Relaxed structures from a DFT study of La on Si's site in GeSi (F-43m)

They can include metastable forms and reference structures, such as a clean host or a free molecule. Learned potentials proposed many of the starting structures, and made any amorphous part.

A periodic cell (Ge27LaSi26, charge +1), relaxed in r2SCAN:
54
Lattice="-8.3202 0 8.3202 0 8.3202 8.3202 -8.3202 8.3202 0" pbc="T T T"
Ge -2.833 5.606 2.775
Ge -0.516 3.017 3.291
Si -4.188 4.172 4.135
Si -6.928 6.977 4.07
Si -9.818 9.518 4.276
Ge -5.55 5.63 5.465
Ge -5.536 11.01 5.539
Ge -2.793 2.816 5.572
Ge 0 5.617 5.618
Ge -8.291 8.229 5.591
Si -6.91 4.178 6.805
Si -9.697 6.825 6.942
Si -4.14 6.936 6.912
Si -12.394 9.49 6.859
Si -6.939 9.671 6.945
Si -9.677 12.496 6.966
Ge -4.976 3.088 7.749
Ge -2.688 5.636 8.323
Ge -5.54 8.278 8.314
Ge -2.768 11.011 8.308
Ge -8.313 11.064 8.326
Ge -5.541 13.829 8.315
Ge -8.284 5.458 8.352
Ge -11.043 8.214 8.363
Ge -16.469 8.417 8.488
Si -9.813 4.162 9.726
Si -6.932 6.907 9.705
Si -12.558 6.952 9.721
Si -9.692 9.671 9.701
Si -4.17 9.672 9.714
La -15.215 10.82 9.69
Si -12.352 12.503 9.681
Si -6.932 12.463 9.708
Si -9.616 15.302 9.704
Ge -14.027 8.402 10.918
Ge -8.322 8.276 11.099
Ge -11.096 11.013 11.102
Ge -5.552 11.063 11.088
Ge -13.903 13.777 11.058
Ge -8.323 13.836 11.096
Ge -11.136 16.55 11.069
Si -12.537 9.599 12.418
Si -9.723 6.932 12.497
Si -6.922 9.669 12.47
Si -9.695 12.428 12.468
Si -12.49 15.145 12.469
Si -15.282 12.486 12.594
Ge -13.901 16.537 13.825
Ge -11.093 8.344 13.862
Ge -8.328 11.011 13.868
Ge -11.095 13.773 13.866
Si -9.648 9.601 15.309
Si -12.491 12.421 15.262
Si -15.266 15.284 15.341

A periodic cell (Ge27LaSi26, atomic moments summing to 0.5 μB), relaxed in r2SCAN:
54
Lattice="-8.3202 0 8.3202 0 8.3202 8.3202 -8.3202 8.3202 0" pbc="T T T"
Ge -2.799 5.546 2.787
Ge -0.315 2.812 3.115
Si -6.94 7.008 4.078
Si -4.178 4.162 4.163
Si -9.854 9.599 4.319
Ge -5.56 5.653 5.45
Ge -5.541 11.017 5.546
Ge -8.328 8.255 5.584
Ge -11.184 11.092 5.649
Ge -8.318 13.872 5.598
Si -6.944 4.241 6.818
Si -4.139 6.941 6.923
Si -6.948 9.671 6.95
Si -9.715 6.858 6.962
Si -12.524 9.524 6.998
Si -9.702 12.485 6.966
Ge -4.755 3.449 7.552
Ge -5.542 8.287 8.328
Ge -2.756 11.018 8.332
Ge -8.323 11.067 8.335
Ge -5.541 13.821 8.329
Ge -10.983 13.98 8.348
Ge -8.316 5.485 8.373
Ge -11.08 8.22 8.39
Ge -16.455 8.399 8.476
La -14.99 10.761 9.482
Si -6.937 6.918 9.723
Si -9.707 9.676 9.715
Si -4.161 9.669 9.734
Si -6.938 12.459 9.725
Si -12.352 12.572 9.739
Si -9.611 15.336 9.729
Si -9.757 4.12 9.76
Si -12.532 6.907 9.76
Ge -13.998 8.383 10.923
Ge -8.329 8.288 11.119
Ge -11.103 11.031 11.117
Ge -5.548 11.064 11.107
Ge -13.91 13.811 11.109
Ge -8.325 13.848 11.11
Ge -11.122 16.573 11.119
Si -12.53 9.602 12.436
Si -9.715 6.907 12.506
Si -6.923 9.674 12.498
Si -9.7 12.448 12.49
Si -12.498 15.179 12.51
Si -15.292 12.447 12.556
Ge -11.082 8.334 13.87
Ge -8.327 11.029 13.891
Ge -11.106 13.788 13.894
Ge -13.923 16.54 13.879
Si -9.649 9.604 15.318
Si -12.49 12.406 15.28
Si -15.294 15.234 15.33

A periodic cell (Ge27LaSi26, charge -2, atomic moments summing to 0.4 μB), relaxed in r2SCAN:
54
Lattice="-8.3202 0 8.3202 0 8.3202 8.3202 -8.3202 8.3202 0" pbc="T T T"
Ge -5.548 2.747 2.804
Ge -2.785 5.51 2.777
Ge -8.429 10.94 2.901
Si -6.95 6.975 4.11
Si -4.149 4.152 4.186
Si -9.806 9.646 4.265
Ge -5.544 5.644 5.475
Ge -5.564 11.029 5.531
Ge -8.312 2.731 5.609
Ge -8.352 8.255 5.572
Ge -11.172 11.019 5.636
Ge -8.301 13.844 5.587
Si -6.973 4.298 6.873
Si -4.133 6.979 6.912
Si -6.964 9.672 6.943
Si -9.73 12.484 6.931
Si -9.733 6.884 6.98
Si -12.613 9.629 7.075
Ge -4.656 3.745 7.474
Ge -2.668 5.68 8.329
Ge -5.558 8.296 8.335
Ge -2.75 11.03 8.348
Ge -8.348 11.073 8.326
Ge -5.543 13.823 8.331
Ge -8.365 5.497 8.392
Ge -11.132 8.248 8.361
Ge -16.441 8.384 8.511
La -14.704 10.633 9.284
Si -6.958 6.92 9.738
Si -9.737 9.676 9.708
Si -4.165 9.669 9.742
Si -6.945 12.453 9.726
Si -9.624 15.333 9.736
Si -9.714 4.08 9.802
Si -12.514 6.894 9.774
Si -12.383 12.67 9.774
Ge -14.016 8.324 10.946
Ge -8.344 8.309 11.127
Ge -11.14 11.056 11.095
Ge -8.343 13.832 11.123
Ge -11.115 16.577 11.134
Ge -13.931 13.834 11.157
Si -12.549 9.604 12.427
Si -9.719 6.902 12.511
Si -6.925 9.674 12.521
Si -15.337 12.411 12.506
Si -9.718 12.434 12.507
Si -12.52 15.214 12.523
Ge -11.07 8.37 13.865
Ge -11.12 13.805 13.9
Ge -13.897 16.573 13.923
Si -9.638 9.61 15.342
Si -12.498 12.395 15.281
Si -15.299 15.237 15.321

A periodic cell (Ge27LaSi26, atomic moments summing to 0.5 μB), relaxed in r2SCAN:
54
Lattice="-8.3202 0 8.3202 0 8.3202 8.3202 -8.3202 8.3202 0" pbc="T T T"
Ge -2.793 5.534 2.78
Ge -0.31 2.812 3.104
Si -6.939 6.992 4.078
Si -4.176 4.156 4.157
Si -9.846 9.602 4.318
Ge -5.559 5.64 5.452
Ge -5.543 11.016 5.532
Ge -8.325 8.247 5.578
Ge -11.175 11.095 5.645
Ge -8.311 13.888 5.593
Si -6.948 4.227 6.817
Si -4.137 6.943 6.91
Si -6.946 9.668 6.938
Si -9.712 6.85 6.956
Si -12.514 9.529 7
Si -9.693 12.494 6.957
Ge -4.748 3.458 7.542
Ge -5.54 8.287 8.318
Ge -2.756 11.016 8.317
Ge -8.321 11.064 8.322
Ge -5.538 13.818 8.318
Ge -10.964 14.002 8.336
Ge -8.314 5.477 8.37
Ge -11.076 8.21 8.386
Ge -16.428 8.431 8.486
La -14.933 10.776 9.523
Si -9.754 4.11 9.749
Si -6.934 6.917 9.712
Si -9.705 9.673 9.704
Si -4.16 9.669 9.723
Si -6.937 12.457 9.712
Si -12.336 12.594 9.724
Si -9.594 15.356 9.724
Si -12.524 6.891 9.755
Ge -13.988 8.356 10.926
Ge -8.326 8.286 11.108
Ge -11.108 11.03 11.098
Ge -5.547 11.064 11.096
Ge -13.902 13.82 11.104
Ge -8.323 13.845 11.098
Ge -11.114 16.581 11.114
Si -12.53 9.599 12.425
Si -9.715 6.907 12.493
Si -6.921 9.674 12.487
Si -9.702 12.444 12.473
Si -12.49 15.186 12.505
Si -15.292 12.456 12.551
Ge -11.078 8.335 13.857
Ge -8.329 11.028 13.876
Ge -11.102 13.785 13.882
Ge -13.914 16.55 13.874
Si -9.643 9.604 15.309
Si -12.49 12.404 15.266
Si -15.285 15.249 15.331

A periodic cell (Ge27LaSi26, charge -1), relaxed in r2SCAN:
54
Lattice="-8.3202 0 8.3202 0 8.3202 8.3202 -8.3202 8.3202 0" pbc="T T T"
La -7.788 9.961 2.186
Ge -5.513 2.76 2.757
Ge -0.964 3.672 3.73
Si -6.835 6.935 4.074
Si -4.161 4.17 4.166
Si -9.887 9.648 4.319
Ge -8.276 2.739 5.545
Ge -5.569 5.527 5.543
Ge -8.269 8.278 5.499
Ge -11.258 11.061 5.707
Si -9.664 6.896 6.891
Si -4.129 6.908 6.9
Si -6.91 9.695 6.897
Si -9.71 12.488 6.92
Si -6.854 4.086 6.957
Si -12.619 9.687 7.072
Ge -16.456 8.267 8.244
Ge -8.26 5.505 8.271
Ge -11.06 8.286 8.265
Ge -5.517 8.297 8.286
Ge -8.306 11.08 8.282
Ge -11.084 13.845 8.331
Ge -14.051 10.927 8.53
Si -12.429 6.904 9.643
Si -12.486 12.414 9.638
Si -9.624 15.245 9.613
Si -9.692 4.171 9.655
Si -6.906 6.914 9.679
Si -9.688 9.686 9.666
Si -4.129 9.693 9.68
Si -6.894 12.464 9.664
Ge -13.806 8.307 10.905
Ge -13.815 13.827 11.029
Ge -11.056 16.587 11.035
Ge -11.103 5.566 11.064
Ge -8.287 8.314 11.063
Ge -11.08 11.064 11.058
Ge -8.277 13.855 11.056
Si -12.453 9.617 12.404
Si -9.645 12.428 12.433
Si -15.204 12.473 12.438
Si -12.439 15.208 12.437
Si -9.682 6.951 12.458
Si -6.89 9.685 12.463
Ge -11.071 8.316 13.844
Ge -13.825 11.031 13.798
Ge -11.037 13.813 13.814
Ge -13.808 16.605 13.833
Ge -16.603 13.871 13.857
Si -9.629 9.611 15.232
Si -12.427 12.424 15.201
Si -15.181 15.207 15.181
Ge -11.026 11.029 16.599
Ge -13.806 13.815 16.582

A periodic cell (Ge27LaSi26, charge -1), relaxed in r2SCAN:
54
Lattice="-8.3202 0 8.3202 0 8.3202 8.3202 -8.3202 8.3202 0" pbc="T T T"
Ge -2.844 5.555 2.767
Ge -0.689 3.364 3.486
Si -6.885 6.949 4.077
Si -9.694 9.53 4.13
Si -4.136 4.1 4.179
Ge -5.55 5.554 5.469
Ge -8.283 8.221 5.534
Ge -2.767 8.287 5.549
Ge -11.105 10.931 5.536
Ge -5.522 11.01 5.537
Ge -8.312 13.865 5.622
Si -6.956 4.18 6.852
Si -9.712 6.883 6.925
Si -4.144 6.883 6.92
Si -12.512 9.529 6.948
Si -6.947 9.662 6.924
Si -9.747 12.414 6.89
Ge -4.822 3.374 7.621
Ge -8.315 5.513 8.322
Ge -5.53 8.28 8.299
Ge -2.755 11.007 8.304
Ge -8.335 11.06 8.303
Ge -5.551 13.835 8.325
Ge -11.017 13.869 8.323
Ge -11.101 8.22 8.356
Ge -16.459 8.417 8.5
Si -9.783 4.178 9.678
Si -6.931 6.922 9.707
Si -9.713 9.662 9.692
Si -4.152 9.656 9.719
La -15.242 10.857 9.705
Si -6.936 12.435 9.701
Si -9.623 15.267 9.653
Si -12.558 6.947 9.753
Si -12.396 12.51 9.751
Ge -14.033 8.416 10.92
Ge -11.085 16.526 11.047
Ge -8.337 8.281 11.108
Ge -11.099 11.013 11.117
Ge -5.539 11.055 11.097
Ge -13.863 13.844 11.098
Ge -8.312 13.835 11.086
Si -12.516 9.579 12.439
Si -9.714 6.881 12.495
Si -6.917 9.657 12.486
Si -9.685 12.429 12.471
Si -12.466 15.199 12.493
Si -15.21 12.507 12.562
Ge -8.332 11.007 13.883
Ge -11.088 13.788 13.87
Ge -13.911 16.527 13.875
Si -9.657 9.576 15.301
Si -12.488 12.428 15.271
Si -15.304 15.266 15.335

A periodic cell (Ge64LaSi63, charge +1), relaxed in r2SCAN:
128
Lattice="-11.0936 0 11.0936 0 11.0936 11.0936 -11.0936 11.0936 0" pbc="T T T"
Ge -8.323 5.554 2.771
Ge -2.833 5.625 2.791
Ge -11.093 8.332 2.776
Ge -0.516 3.077 3.291
Si -9.683 9.745 4.112
Si -4.176 4.172 4.155
Si -6.94 6.947 4.155
Si -12.601 12.33 4.285
Ge -11.092 5.549 5.54
Ge -5.549 5.563 5.544
Ge -8.32 8.361 5.514
Ge -2.809 2.798 5.586
Ge -0.017 5.628 5.611
Ge -11.064 11.04 5.588
Ge -8.308 13.828 5.55
Si -6.939 4.174 6.916
Si -4.16 6.947 6.933
Si -9.719 6.988 6.885
Si -6.931 9.723 6.923
Si -15.257 12.468 6.939
Si -9.715 12.481 6.948
Si -12.489 9.681 6.955
Si -12.474 15.268 6.953
Ge -8.303 5.636 8.249
Ge -5.521 2.797 8.297
Ge -2.769 5.567 8.325
Ge -11.092 8.303 8.339
Ge -5.538 8.346 8.314
Ge -13.864 11.089 8.327
Ge -8.319 11.091 8.322
Ge -11.093 13.871 8.332
Ge -5.548 13.862 8.324
Ge -8.321 16.641 8.326
Si -9.688 4.215 9.597
Si -17.917 12.323 9.603
Si -12.477 6.895 9.71
Si -6.926 6.969 9.7
Si -15.234 9.679 9.702
Si -9.711 9.712 9.707
Si -4.148 9.724 9.706
Si -12.48 12.482 9.709
Si -6.936 12.481 9.71
Si -15.235 15.269 9.714
Si -9.707 15.262 9.714
Si -12.472 18.042 9.715
Ge -7.762 3.131 10.539
Ge -11.064 5.522 11.123
Ge -5.473 5.639 11.078
Ge -19.412 8.33 11.095
Ge -13.847 8.301 11.096
Ge -8.319 8.334 11.093
Ge -2.734 8.366 11.095
Ge -16.6 11.037 11.131
Ge -11.092 11.095 11.096
Ge -5.546 11.094 11.094
Ge -2.774 13.831 11.083
Ge -13.856 13.871 11.095
Ge -8.321 13.866 11.094
Ge -11.089 16.649 11.099
Ge -5.553 16.641 11.096
Ge -22.068 11.181 11.213
Si -12.577 4.204 12.498
Si -15.295 6.978 12.47
Si -9.705 6.951 12.48
Si -18.073 9.736 12.508
Si -12.48 9.711 12.476
Si -6.932 9.714 12.484
Si -15.239 12.481 12.474
Si -9.707 12.485 12.481
Si -4.171 12.483 12.49
La -20.771 13.561 12.467
Si -17.915 15.31 12.464
Si -12.473 15.262 12.481
Si -6.941 15.26 12.482
Si -9.707 18.041 12.482
Si -15.202 18.085 12.492
Si -12.428 20.841 12.462
Ge -19.529 11.174 13.748
Ge -8.35 5.52 13.84
Ge -2.813 11.041 13.842
Ge -11.093 8.332 13.868
Ge -5.566 8.303 13.866
Ge -16.668 8.352 13.869
Ge -13.864 11.091 13.869
Ge -8.322 11.094 13.866
Ge -16.637 13.83 13.88
Ge -11.093 13.866 13.867
Ge -5.557 13.87 13.867
Ge -13.861 16.643 13.866
Si -18.065 12.419 15.215
Si -15.25 15.252 15.246
Si -9.707 15.26 15.247
Si -18.031 17.989 15.25
Si -12.476 18.033 15.249
Si -12.485 6.966 15.258
Si -15.262 9.72 15.254
Si -9.701 9.711 15.254
Si -12.476 12.481 15.252
Si -6.935 12.481 15.253
Si -15.277 20.774 15.264
Si -20.82 15.297 15.357
Ge -13.872 8.344 16.648
Ge -8.322 8.301 16.623
Ge -16.641 11.114 16.637
Ge -11.092 11.092 16.639
Ge -5.553 11.089 16.639
Ge -13.862 13.862 16.639
Ge -8.32 13.87 16.631
Ge -16.639 16.617 16.642
Ge -13.87 19.399 16.643
Si -12.479 9.722 18.037
Si -15.253 12.486 18.027
Si -9.698 12.481 18.015
Si -18.035 15.25 18.029
Si -12.469 15.252 18.025
Si -15.254 18.013 18.028
Si -18.02 20.774 18.009
Si -20.791 18.075 18.072
Ge -11.093 8.358 19.447
Ge -8.352 11.039 19.377
Ge -13.862 11.117 19.415
Ge -11.103 13.83 19.413
Ge -13.868 16.616 19.413
Ge -16.639 19.397 19.412
Si -12.442 12.421 20.839
Si -15.256 15.251 20.811
Si -18.032 18.031 20.805
Si -20.825 20.834 20.852

A periodic cell (Ge64LaSi63, atomic moments summing to 0.6 μB), relaxed in r2SCAN:
128
Lattice="-11.0936 0 11.0936 0 11.0936 11.0936 -11.0936 11.0936 0" pbc="T T T"
Ge -5.551 2.775 2.775
Ge -8.323 5.554 2.77
Ge -11.093 8.337 2.773
Ge -5.558 8.328 2.774
Ge -0.303 2.839 3.077
Si -9.695 9.763 4.105
Si -4.167 4.171 4.157
Si -6.941 6.947 4.158
Si -12.615 12.393 4.294
Ge -8.319 2.78 5.542
Ge -11.093 5.554 5.539
Ge -5.548 5.56 5.541
Ge -8.326 8.381 5.497
Ge -8.313 13.841 5.534
Ge -2.831 2.787 5.604
Ge -11.087 11.062 5.572
Si -6.931 4.173 6.922
Si -4.158 6.947 6.93
Si -9.722 7.013 6.867
Si -6.932 9.728 6.919
Si -15.27 12.465 6.948
Si -9.715 12.485 6.934
Si -12.479 15.264 6.94
Si -12.489 9.692 6.954
Ge -8.315 5.655 8.222
Ge -2.768 5.56 8.321
Ge -11.097 8.312 8.333
Ge -5.537 8.35 8.31
Ge -13.87 11.09 8.328
Ge -8.322 11.098 8.316
Ge -16.646 13.854 8.324
Ge -11.096 13.869 8.323
Ge -5.545 13.865 8.318
Ge -8.319 16.639 8.319
Ge -11.094 19.422 8.332
Si -9.713 4.263 9.587
Si -12.479 6.906 9.711
Si -6.922 6.969 9.694
Si -15.247 9.691 9.709
Si -9.709 9.715 9.704
Si -4.146 9.729 9.704
Si -18.005 12.359 9.686
Si -12.483 12.484 9.708
Si -6.934 12.483 9.706
Si -15.245 15.267 9.704
Si -9.709 15.259 9.707
Si -12.477 18.04 9.713
Ge -7.54 3.466 10.317
Ge -11.086 5.528 11.13
Ge -5.448 5.657 11.088
Ge -19.411 8.329 11.092
Ge -13.856 8.307 11.096
Ge -8.315 8.335 11.089
Ge -2.719 8.385 11.098
Ge -16.624 11.042 11.133
Ge -11.093 11.096 11.094
Ge -5.545 11.099 11.094
Ge -2.759 13.841 11.087
Ge -13.864 13.874 11.092
Ge -8.32 13.869 11.092
Ge -11.089 16.648 11.095
Ge -5.546 16.638 11.092
Ge -22.063 11.165 11.191
La -20.538 13.491 12.226
Si -12.526 4.16 12.522
Si -15.273 6.953 12.477
Si -9.705 6.952 12.477
Si -18.057 9.714 12.521
Si -12.482 9.713 12.476
Si -6.93 9.714 12.483
Si -15.249 12.483 12.472
Si -9.707 12.488 12.479
Si -4.162 12.485 12.486
Si -12.477 15.263 12.478
Si -6.936 15.259 12.481
Si -17.908 15.36 12.489
Si -9.707 18.041 12.48
Si -15.185 18.11 12.492
Si -12.423 20.861 12.469
Ge -19.511 11.159 13.745
Ge -8.359 5.529 13.862
Ge -13.893 5.588 13.871
Ge -11.093 8.332 13.867
Ge -5.558 8.311 13.871
Ge -13.868 11.094 13.866
Ge -8.321 11.097 13.865
Ge -2.8 11.063 13.86
Ge -16.644 13.838 13.877
Ge -11.094 13.87 13.866
Ge -13.86 16.65 13.865
Si -18.064 12.42 15.216
Si -12.478 12.483 15.25
Si -15.254 15.26 15.244
Si -9.706 15.261 15.249
Si -12.479 6.95 15.253
Si -15.259 9.715 15.252
Si -9.703 9.714 15.255
Si -6.935 12.483 15.255
Si -20.842 15.252 15.301
Si -18.034 18.001 15.251
Si -12.478 18.038 15.25
Si -15.275 20.786 15.262
Ge -13.865 8.335 16.64
Ge -8.322 8.309 16.631
Ge -16.638 11.114 16.632
Ge -11.094 11.096 16.64
Ge -5.555 11.09 16.643
Ge -13.862 13.87 16.636
Ge -16.643 16.625 16.642
Ge -13.873 19.407 16.645
Ge -11.097 5.587 16.667
Si -12.478 9.716 18.033
Si -15.249 12.486 18.022
Si -9.698 12.483 18.021
Si -18.036 15.245 18.022
Si -12.47 15.259 18.027
Si -20.798 18.048 18.046
Si -15.256 18.019 18.028
Si -18.029 20.787 18.021
Ge -8.36 11.044 19.399
Ge -13.858 11.116 19.41
Ge -11.101 13.838 19.418
Ge -13.87 16.623 19.415
Ge -16.642 19.404 19.414
Si -12.442 12.421 20.836
Si -15.25 15.243 20.81
Si -18.031 18.027 20.804
Si -20.84 20.808 20.831

A periodic cell (Ge64LaSi63, charge -1), relaxed in r2SCAN:
128
Lattice="-11.0936 0 11.0936 0 11.0936 11.0936 -11.0936 11.0936 0" pbc="T T T"
Ge -5.54 2.781 2.777
Ge -8.319 5.559 2.774
Ge -11.095 8.338 2.778
Ge -11.261 13.793 2.923
Si -9.691 9.738 4.131
Si -4.16 4.173 4.168
Si -6.933 6.948 4.163
Si -12.585 12.451 4.269
Ge -8.314 2.787 5.545
Ge -11.095 5.559 5.545
Ge -5.549 5.559 5.547
Ge -8.319 8.371 5.516
Ge -16.638 11.09 5.548
Ge -2.817 2.787 5.597
Ge -11.098 11.078 5.555
Si -6.925 4.167 6.934
Si -4.156 6.948 6.935
Si -9.719 7.004 6.869
Si -12.48 9.696 6.947
Si -6.925 9.731 6.921
Si -15.246 12.458 6.932
Si -9.713 12.48 6.928
Si -12.479 15.267 6.935
Ge -8.331 5.639 8.237
Ge -13.865 5.542 8.326
Ge -2.763 5.562 8.325
Ge -16.642 8.316 8.326
Ge -11.096 8.313 8.327
Ge -5.537 8.354 8.315
Ge -13.864 11.088 8.322
Ge -8.321 11.1 8.319
Ge -16.614 13.836 8.296
Ge -11.092 13.874 8.318
Si -9.726 4.246 9.62
Si -12.478 6.922 9.72
Si -6.917 6.956 9.689
Si -15.254 9.707 9.711
Si -9.709 9.71 9.705
Si -4.14 9.729 9.704
Si -18.008 12.429 9.698
Si -12.482 12.487 9.702
Si -6.931 12.481 9.711
Si -15.245 15.26 9.697
Si -9.709 15.261 9.709
Si -12.475 18.048 9.712
Ge -7.415 3.665 10.201
Ge -13.845 2.766 11.103
Ge -16.633 5.546 11.094
Ge -11.105 5.53 11.133
Ge -5.436 5.664 11.093
Ge -19.408 8.335 11.09
Ge -13.866 8.319 11.096
Ge -8.308 8.332 11.085
Ge -2.715 8.392 11.102
Ge -16.644 11.063 11.125
Ge -11.094 11.103 11.092
Ge -5.538 11.1 11.1
Ge -13.859 13.882 11.091
Ge -8.319 13.874 11.095
Ge -11.09 16.656 11.098
Ge -22.082 11.18 11.169
La -20.31 13.376 12.141
Si -15.257 6.939 12.485
Si -9.701 6.946 12.478
Si -18.038 9.699 12.527
Si -12.48 9.713 12.48
Si -6.928 9.71 12.486
Si -15.254 12.491 12.47
Si -9.706 12.487 12.483
Si -4.15 12.482 12.49
Si -12.476 15.266 12.482
Si -6.931 15.26 12.485
Si -17.903 15.378 12.501
Si -9.703 18.046 12.482
Si -15.171 18.115 12.496
Si -12.415 20.864 12.462
Si -12.493 4.136 12.553
Ge -19.475 11.112 13.801
Ge -8.351 5.536 13.883
Ge -13.879 5.568 13.867
Ge -16.634 8.316 13.864
Ge -11.095 8.326 13.872
Ge -13.87 11.104 13.866
Ge -8.315 11.103 13.87
Ge -16.645 13.854 13.882
Ge -11.091 13.878 13.87
Ge -13.862 16.654 13.87
Ge -16.64 19.411 13.875
Ge -13.867 22.172 13.872
Si -18.058 12.438 15.232
Si -15.253 15.26 15.249
Si -12.484 6.941 15.261
Si -15.257 9.714 15.252
Si -9.703 9.713 15.256
Si -12.473 12.484 15.253
Si -6.926 12.488 15.258
Si -20.874 15.223 15.259
Si -9.704 15.265 15.256
Si -18.034 18.019 15.258
Si -12.476 18.03 15.252
Si -15.261 20.793 15.258
Ge -13.863 8.34 16.643
Ge -16.631 11.121 16.636
Ge -11.087 11.102 16.649
Ge -19.424 13.86 16.62
Ge -13.86 13.878 16.634
Ge -16.644 16.635 16.644
Ge -19.41 19.418 16.645
Ge -13.867 19.409 16.643
Ge -11.085 5.568 16.652
Si -12.474 9.714 18.039
Si -15.246 12.495 18.023
Si -9.693 12.489 18.033
Si -18.035 15.241 18.019
Si -12.474 15.258 18.027
Si -20.798 18.036 18.036
Si -15.253 18.024 18.031
Si -18.024 20.803 18.034
Ge -13.86 11.121 19.409
Ge -16.639 13.869 19.415
Ge -11.109 13.854 19.419
Ge -19.41 16.639 19.41
Ge -22.173 19.418 19.419
Ge -19.435 22.161 19.425
Si -12.456 12.442 20.83
Si -15.243 15.242 20.811
Si -18.03 18.023 20.807
Si -20.841 20.812 20.828

A periodic cell (Ge64LaSi63, charge +1), relaxed in r2SCAN:
128
Lattice="-11.0936 0 11.0936 0 11.0936 11.0936 -11.0936 11.0936 0" pbc="T T T"
Ge -5.554 5.554 0.003
Ge -8.321 5.556 2.773
Ge -2.835 5.622 2.799
Ge -11.089 8.339 2.772
Ge -0.514 3.095 3.289
Si -9.676 9.736 4.12
Si -4.173 4.161 4.163
Si -6.936 6.944 4.158
Si -12.603 12.343 4.285
Ge -11.091 5.556 5.54
Ge -5.548 5.561 5.545
Ge -8.316 8.355 5.523
Ge -2.815 2.784 5.592
Ge -0.026 5.624 5.611
Ge -11.066 11.045 5.58
Ge -8.309 13.838 5.553
Si -6.929 4.16 6.92
Si -4.159 6.943 6.934
Si -9.712 6.977 6.891
Si -6.93 9.723 6.923
Si -15.252 12.451 6.934
Si -9.715 12.479 6.946
Si -12.484 9.678 6.953
Si -12.482 15.256 6.95
Ge -5.503 2.781 8.28
Ge -8.294 5.625 8.256
Ge -2.77 5.565 8.325
Ge -11.09 8.302 8.339
Ge -5.536 8.35 8.311
Ge -13.861 11.085 8.327
Ge -8.319 11.094 8.321
Ge -11.093 13.871 8.331
Ge -5.55 13.865 8.325
Ge -8.322 16.648 8.328
Si -9.69 4.215 9.606
Si -17.908 12.342 9.592
Si -12.48 6.894 9.708
Si -6.923 6.968 9.697
Si -15.236 9.678 9.702
Si -9.711 9.711 9.706
Si -4.147 9.724 9.705
Si -12.479 12.478 9.707
Si -6.937 12.48 9.711
Si -15.237 15.255 9.705
Si -9.708 15.261 9.713
Si -12.474 18.04 9.713
Ge -7.775 3.134 10.553
Ge -11.068 5.529 11.124
Ge -5.479 5.627 11.068
Ge -19.416 8.337 11.099
Ge -13.85 8.302 11.098
Ge -8.316 8.337 11.09
Ge -2.744 8.361 11.093
Ge -16.607 11.045 11.123
Ge -11.091 11.098 11.097
Ge -5.547 11.095 11.093
Ge -2.779 13.837 11.084
Ge -13.856 13.871 11.094
Ge -8.321 13.872 11.095
Ge -11.091 16.651 11.097
Ge -22.098 11.176 11.179
Si -12.581 4.207 12.501
Si -15.294 6.974 12.475
Si -9.707 6.957 12.481
Si -18.066 9.734 12.511
Si -12.481 9.711 12.476
Si -6.931 9.711 12.485
Si -15.24 12.48 12.472
Si -9.706 12.486 12.481
Si -4.171 12.479 12.49
La -20.78 13.512 12.472
Si -17.921 15.312 12.466
Si -12.475 15.261 12.48
Si -6.938 15.259 12.482
Si -9.706 18.037 12.482
Si -15.207 18.074 12.485
Si -12.434 20.833 12.454
Ge -8.348 5.531 13.845
Ge -2.804 11.046 13.843
Ge -19.498 11.169 13.781
Ge -11.098 8.337 13.873
Ge -5.563 8.302 13.864
Ge -16.663 8.353 13.87
Ge -13.866 11.095 13.87
Ge -8.322 11.098 13.866
Ge -16.632 13.838 13.878
Ge -11.093 13.871 13.867
Ge -5.556 13.871 13.868
Ge -13.86 16.65 13.865
Si -18.053 12.436 15.226
Si -15.245 15.254 15.245
Si -9.706 15.259 15.25
Si -12.473 18.036 15.247
Si -12.489 6.965 15.263
Si -15.263 9.721 15.256
Si -9.701 9.712 15.256
Si -12.476 12.481 15.25
Si -6.934 12.478 15.253
Si -18.027 17.991 15.255
Si -15.272 20.772 15.259
Si -20.82 15.304 15.357
Ge -8.324 8.303 16.626
Ge -16.638 11.118 16.642
Ge -11.095 11.096 16.641
Ge -5.552 11.086 16.635
Ge -13.862 13.867 16.637
Ge -8.319 13.871 16.631
Ge -16.637 16.618 16.645
Ge -13.87 19.401 16.643
Ge -13.875 8.348 16.65
Si -12.482 9.722 18.039
Si -15.253 12.492 18.026
Si -9.696 12.479 18.016
Si -18.036 15.252 18.035
Si -12.468 15.253 18.02
Si -15.253 18.012 18.028
Si -18.02 20.773 18.01
Si -20.795 18.07 18.07
Ge -11.094 8.356 19.441
Ge -8.347 11.046 19.384
Ge -13.868 11.12 19.411
Ge -11.103 13.838 19.408
Ge -13.871 16.615 19.411
Ge -16.638 19.399 19.412
Si -12.452 12.436 20.827
Si -15.261 15.252 20.811
Si -18.034 18.034 20.808
Si -20.828 20.83 20.844
